Computed properties of MgZnTi2O6 (Cm)

This crystal was derived from MgSiO3 (C2/m; itself made from Ga2O3 by substitution) by replacing 50% of the Mg by Zn in an ordered pattern, then replacing Si by Ti.

We optimised the atoms and lattice with plane-wave PBEsol in VASP, keeping the symmetry. We then ran r2SCAN (VASP) on the result. For comparison we relaxed it with the machine-learned potential MACE-MPA-0.

Computing times, on virtual CPUs of a shared server
Method | k-points | One run
PBEsol (VASP) | 9×5×9 | 4.1 min on 2 CPUs
r2SCAN (VASP) | 9×5×9 | 4.6 min on 8 CPUs
MACE-MPA-0 | n/a | under 1 s on 1 CPU
One run is the wall time to compute the 10-atom cell from scratch, at fixed geometry with those k-points, plus any analysis of its bands, orbitals and charges, which differs between methods.

In PBEsol, the conduction edge lies off the points of symmetry and was only roughly located, which at times puts the electron mass 10% or more off.

Band gap (eV): PBEsol gives 3.11, r2SCAN gives 3.49
Formation energy (eV/atom): PBEsol gives −2.695, MACE-MPA-0 gives −2.762
Volume per atom (Å³): PBEsol gives 11.50, MACE-MPA-0 gives 12.01
Bulk modulus (GPa): MACE-MPA-0 gives 107
Harmonic-mean electron mass (m_e): PBEsol gives 1.512, r2SCAN gives 1.481

In PBEsol the gap is indirect; the valence edge is mainly O p and Zn d; the conduction edge is mainly Ti d.

A sample of this composition has been made, with a cell that fits R-3 (Muammar et al., 2022).

At 0 K, MACE-MPA-0 finds no imaginary vibration in a supercell of 20 atoms.

{"space_group": "Cm (No. 8)", "abc_angstrom": [12.793, 3.167, 5.802], "angles": [90, 101.93, 90], "sites": [["O", "2a", 0.5077, 0, 0.7442], ["O", "2a", 0.4932, 0, 0.2566], ["O", "2a", 0.8283, 0, 0.4201], ["O", "2a", 0.1706, 0, 0.5758], ["O", "2a", 0.1542, 0, 0.0874], ["O", "2a", 0.8463, 0, 0.9123], ["Zn", "2a", 0.3354, 0, 0.6811], ["Mg", "2a", 0.6635, 0, 0.321], ["Ti", "2a", 0.9153, 0, 0.21], ["Ti", "2a", 0.0855, 0, 0.7916]]}